Relaxed structures: InGaO3

Films of InGaO3 with (10-10) faces were cut to different thicknesses. Each has the bulk's composition, and bare surfaces. The in-plane lattice was held at the bulk's, and all atoms relaxed.

The (10-10) surface of InGaO3 (P63/mmc), 5.8 Å film, relaxed in PBEsol (Quantum ESPRESSO):
20
Lattice="3.3273 0 0 0 12.0433 0 0 0 17.8046" pbc="T T F"
O 0 1.255 6.513
O 0 4.766 6.513
Ga 0 3.011 7.048
O 1.664 9.032 7.142
In 1.664 0.277 7.509
In 1.664 5.745 7.509
Ga 0 9.032 7.876
O 1.664 3.011 7.953
O 0 6.951 8.168
O 0 11.114 8.168
O 1.664 0.93 9.637
O 1.664 5.092 9.637
Ga 1.664 3.011 9.928
O 0 9.032 9.851
In 0 6.298 10.295
In 0 11.767 10.295
O 0 3.011 10.663
Ga 1.664 9.032 10.757
O 1.664 7.277 11.292
O 1.664 10.788 11.292

The (10-10) surface of InGaO3 (P63/mmc), 8.6 Å film, relaxed in PBEsol (Quantum ESPRESSO):
30
Lattice="3.3273 0 0 0 12.0433 0 0 0 20.6873" pbc="T T F"
O 0 1.214 6.425
O 0 4.808 6.425
Ga 0 3.011 6.848
O 1.664 9.032 7.37
In 1.664 0.231 7.459
In 1.664 5.791 7.459
O 1.664 3.011 7.754
Ga 0 9.032 8.122
O 0 6.904 8.254
O 0 11.161 8.254
O 1.664 1.088 9.498
O 1.664 4.934 9.498
Ga 1.664 3.011 9.707
O 0 9.032 10.075
In 0 0 10.344
In 0 6.022 10.344
O 0 3.011 10.612
Ga 1.664 9.032 10.98
O 1.664 7.109 11.19
O 1.664 10.956 11.19
O 0 0.882 12.433
O 0 5.139 12.433
Ga 0 3.011 12.565
O 1.664 9.032 12.933
In 1.664 6.252 13.228
In 1.664 11.813 13.228
O 1.664 3.011 13.318
Ga 0 9.032 13.84
O 0 7.235 14.262
O 0 10.83 14.262

The (10-10) surface of InGaO3 (P63/mmc), 11.5 Å film, relaxed in PBEsol (Quantum ESPRESSO):
40
Lattice="3.3273 0 0 0 12.0433 0 0 0 23.57" pbc="T T F"
O 0 1.201 6.405
O 0 4.821 6.405
Ga 0 3.011 6.793
In 1.664 0.218 7.447
In 1.664 5.804 7.447
O 1.664 9.032 7.446
O 1.664 3.011 7.692
Ga 0 9.032 8.2
O 0 6.916 8.254
O 0 11.149 8.254
O 1.664 1.078 9.464
O 1.664 4.944 9.464
Ga 1.664 3.011 9.619
O 0 9.032 10.174
In 0 6.056 10.325
In 0 12.009 10.325
O 0 3.011 10.516
Ga 1.664 9.032 11.122
O 1.664 7.072 11.26
O 1.664 10.993 11.26
O 0 1.05 12.31
O 0 4.971 12.31
Ga 0 3.011 12.448
O 1.664 9.032 13.054
In 1.664 0.035 13.245
In 1.664 5.987 13.245
O 1.664 3.011 13.396
Ga 0 9.032 13.951
O 0 7.099 14.106
O 0 10.965 14.106
O 1.664 0.894 15.316
O 1.664 5.127 15.316
Ga 1.664 3.011 15.37
O 0 9.032 15.878
O 0 3.011 16.124
In 0 6.24 16.123
In 0 11.825 16.123
Ga 1.664 9.032 16.777
O 1.664 7.223 17.165
O 1.664 10.842 17.165
